Relaxed structures: BeZn3S4

A uniaxial stress strained BeZn3S4 along [001]. Positive strain is tensile. The atoms and the rest of the lattice relaxed, so that the only stress is the imposed one.

BeZn3S4 (P-43m), -0.8% uniaxial strain along [001], relaxed in r2SCAN (our DFT code):
{"group": "P-42m", "cell": {"a": 5.274, "c": 5.217}, "sites": [["Be", "1a", 0, 0, 0], ["S", "4n", 0.2356, 0.2356, 0.2355], ["Zn", "1d", 0.5, 0.5, 0], ["Zn", "2f", 0, 0.5, 0.5]]}

BeZn3S4 (P-43m), -0.8% uniaxial strain along [001], relaxed in PBEsol (VASP):
{"group": "P-42m", "cell": {"a": 5.244, "c": 5.187}, "sites": [["Be", "1a", 0, 0, 0], ["S", "4n", 0.2352, 0.2352, 0.2351], ["Zn", "1d", 0.5, 0.5, 0], ["Zn", "2f", 0, 0.5, 0.5]]}

BeZn3S4 (P-43m), -0.8% uniaxial strain along [001], relaxed in LDA (our DFT code):
{"group": "P-42m", "cell": {"a": 5.187, "c": 5.131}, "sites": [["Be", "1a", 0, 0, 0], ["S", "4n", 0.2356, 0.2356, 0.2355], ["Zn", "1d", 0.5, 0.5, 0], ["Zn", "2f", 0, 0.5, 0.5]]}

BeZn3S4 (P-43m), +0.8% uniaxial strain along [001], relaxed in r2SCAN (our DFT code):
{"group": "P-42m", "cell": {"a": 5.244, "c": 5.301}, "sites": [["Be", "1a", 0, 0, 0], ["S", "4n", 0.2356, 0.2356, 0.2356], ["Zn", "1d", 0.5, 0.5, 0], ["Zn", "2f", 0, 0.5, 0.5]]}

BeZn3S4 (P-43m), +0.8% uniaxial strain along [001], relaxed in PBEsol (VASP):
{"group": "P-42m", "cell": {"a": 5.214, "c": 5.271}, "sites": [["Be", "1a", 0, 0, 0], ["S", "4n", 0.2352, 0.2352, 0.2353], ["Zn", "1d", 0.5, 0.5, 0], ["Zn", "2f", 0, 0.5, 0.5]]}

BeZn3S4 (P-43m), +0.8% uniaxial strain along [001], relaxed in LDA (our DFT code):
{"group": "P-42m", "cell": {"a": 5.157, "c": 5.214}, "sites": [["Be", "1a", 0, 0, 0], ["S", "4n", 0.2356, 0.2356, 0.2357], ["Zn", "1d", 0.5, 0.5, 0], ["Zn", "2f", 0, 0.5, 0.5]]}

BeZn3S4 (P-43m), +1.6% uniaxial strain along [001], relaxed in r2SCAN (our DFT code):
{"group": "P-42m", "cell": {"a": 5.23, "c": 5.343}, "sites": [["Be", "1a", 0, 0, 0], ["S", "4n", 0.2356, 0.2356, 0.2357], ["Zn", "1d", 0.5, 0.5, 0], ["Zn", "2f", 0, 0.5, 0.5]]}

BeZn3S4 (P-43m), +1.6% uniaxial strain along [001], relaxed in PBEsol (VASP):
{"group": "P-42m", "cell": {"a": 5.199, "c": 5.312}, "sites": [["Be", "1a", 0, 0, 0], ["S", "4n", 0.2352, 0.2352, 0.2354], ["Zn", "1d", 0.5, 0.5, 0], ["Zn", "2f", 0, 0.5, 0.5]]}

BeZn3S4 (P-43m), +1.6% uniaxial strain along [001], relaxed in LDA (our DFT code):
{"group": "P-42m", "cell": {"a": 5.142, "c": 5.255}, "sites": [["Be", "1a", 0, 0, 0], ["S", "4n", 0.2356, 0.2356, 0.2358], ["Zn", "1d", 0.5, 0.5, 0], ["Zn", "2f", 0, 0.5, 0.5]]}

BeZn3S4 (P-43m), +1.6% uniaxial strain along [001], relaxed in r2SCAN+D3(BJ) (our DFT code):
{"group": "P-42m", "cell": {"a": 5.203, "c": 5.316}, "sites": [["Be", "1a", 0, 0, 0], ["S", "4n", 0.2354, 0.2354, 0.2356], ["Zn", "1d", 0.5, 0.5, 0], ["Zn", "2f", 0, 0.5, 0.5]]}

BeZn3S4 (P-43m), +1.6% uniaxial strain along [001], other dimensions held, relaxed in r2SCAN (our DFT code):
{"group": "P-42m", "cell": {"a": 5.259, "c": 5.343}, "sites": [["Be", "1a", 0, 0, 0], ["S", "4n", 0.2357, 0.2357, 0.2358], ["Zn", "1d", 0.5, 0.5, 0], ["Zn", "2f", 0, 0.5, 0.5]]}

BeZn3S4 (P-43m), +1.6% uniaxial strain along [001], other dimensions held, relaxed in PBEsol (VASP):
{"group": "P-42m", "cell": {"a": 5.229, "c": 5.312}, "sites": [["Be", "1a", 0, 0, 0], ["S", "4n", 0.2354, 0.2354, 0.2355], ["Zn", "1d", 0.5, 0.5, 0], ["Zn", "2f", 0, 0.5, 0.5]]}

BeZn3S4 (P-43m), +1.6% uniaxial strain along [001], other dimensions held, relaxed in LDA (our DFT code):
{"group": "P-42m", "cell": {"a": 5.172, "c": 5.255}, "sites": [["Be", "1a", 0, 0, 0], ["S", "4n", 0.2357, 0.2357, 0.2359], ["Zn", "1d", 0.5, 0.5, 0], ["Zn", "2f", 0, 0.5, 0.5]]}
